Relaxed structures: Li3Ga2

In Li3Ga2, every Li atom was replaced by Cu or Zn. Each began in the structure of Li3Ga2, and the atoms and the lattice relaxed within its symmetry.

Cu3Ga2 (R-3m), unstable to distortion according to a learned potential, relaxed in PBEsol:
{"group": "R-3m", "cell": {"a": 4.19, "c": 12.663}, "sites": [["Cu", "3a", 0, 0, 0], ["Cu", "6c", 0, 0, 0.4], ["Ga", "6c", 0, 0, 0.2084]]}

Zn3Ga2 (R-3m), held on the lattice of Li3Ga2, relaxed in PBEsol:
{"group": "R-3m", "cell": {"a": 4.306, "c": 13.681}, "sites": [["Ga", "6c", 0, 0, 0.2034], ["Zn", "3a", 0, 0, 0], ["Zn", "6c", 0, 0, 0.3981]]}
